Magnetic moments of SrCo2B2O6 (I-42m)

The starting structure is that of SrCu2B2O6 (I-42m), with Cu replaced by Co.

Method
VASP relaxed the atoms and the lattice in PBE+U, with PBE PAW potentials (B, O, Co, Sr_sv), a 520 eV cutoff, Gaussian smearing of 0.05 eV, U = 3.32 eV on Co d and 4×4×4 k-points along the computed cell's own vectors. r2SCAN was run once at that geometry, with no U, from the same starting spins. The spins are collinear and spin–orbit coupling is left out, so no moment has an orbital part. An atom's moment is the part within a sphere round it, so the atoms' moments needn't add up to the cell's. In a test, such moments on V to Ni lay typically 0.2 to 0.4 μB from measured ordered moments. In a test, a search of spin orders like the one below ended with antiparallel spins for three in four known antiferromagnets, and with parallel ones for seven in eight ferromagnets.

Computing times, on virtual CPUs of a shared server
Method | k-points | Work | Runs | Total CPU time
PBE+U (VASP) | 4×4×4 | 1 cell of 22 atoms, relaxed | 6 | 6 h
r2SCAN (VASP) | 4×4×4 | 1 cell of 22 atoms, fixed geometry | 1 | 56 min
A total includes any relaxation, mostly from another method's geometry, and further runs for band edges, spin states, other properties or references, whose cells and meshes can differ.

The PBE+U formation energy is against the pure elements, each relaxed by the same method but with no U on Co. It includes the fitted corrections of Wang et al. (2021) that the Materials Project uses: −0.687 eV for each O and −1.638 eV for each Co. In a test on known compounds, such values lay typically 0.05 eV per atom from measured enthalpies, and over 0.18 in one case of ten. It doesn't show whether the crystal is stable against other compounds.

Results
Property | Method and value
Net spin moment of the 22-atom cell | PBE+U gives 0.00 μB, r2SCAN gives 0.00 μB
Formation energy | PBE+U gives −2.405 eV/atom
Volume | PBE+U gives 13.15 Å³ per atom

In PBE+U the state given has antiparallel spins that cancel, and a gap at the computed k-points. Its spins started with sizes of 4 μB on Co. The crystal was first relaxed from a start with parallel spins, and two other patterns of signs were then tried at that geometry. The lower lay 8 meV per atom of Co below the first state, so it was relaxed in its turn and is the one given. The first had parallel spins, with a net moment of 12.00 μB for this cell. So small a difference leaves the true order open. The relaxation kept the symmetry of the atoms and their starting spins. Any distortions of under 0.02 Å were then averaged out.

Structure
The crystal is tetragonal (I-42m). Its 22-atom cell in extended XYZ format, in Å:
22
Lattice="-4.5747 4.5747 3.4546 4.5747 -4.5747 3.4546 4.5747 4.5747 -3.4546" pbc="T T T"
B 1.865 -1.865 1.826
B 1.865 1.865 5.083
B -1.865 1.865 1.826
B 2.71 2.71 1.628
O -1.396 6.089 1.887
O -1.514 3.178 1.567
O 5.971 1.514 1.567
O 6.089 -1.396 1.887
O 3.178 -1.514 1.567
O 3.061 1.396 1.887
O 3.619 3.619 1.067
O 0.956 -0.956 2.388
O -0.956 0.956 2.388
O 0.956 0.956 4.522
O 1.396 3.061 1.887
O 1.514 5.971 1.567
Co 3.463 3.463 -1.051
Co 1.112 -1.112 4.505
Co -1.112 1.112 4.505
Co 1.112 1.112 2.404
Sr 0 4.575 0
Sr 4.575 0 0

Spin moments in μB, in the same order of atoms:
PBE+U: 0.00 0.00 0.00 0.00 0.05 −0.05 −0.05 0.05 −0.05 0.05 −0.02 0.02 0.02 −0.02 0.05 −0.05 2.70 −2.70 −2.70 2.70 0.00 0.00
r2SCAN: 0.00 0.00 0.00 0.00 0.06 −0.06 −0.06 0.06 −0.06 0.06 −0.02 0.02 0.02 −0.02 0.06 −0.06 2.66 −2.66 −2.66 2.66 0.00 0.00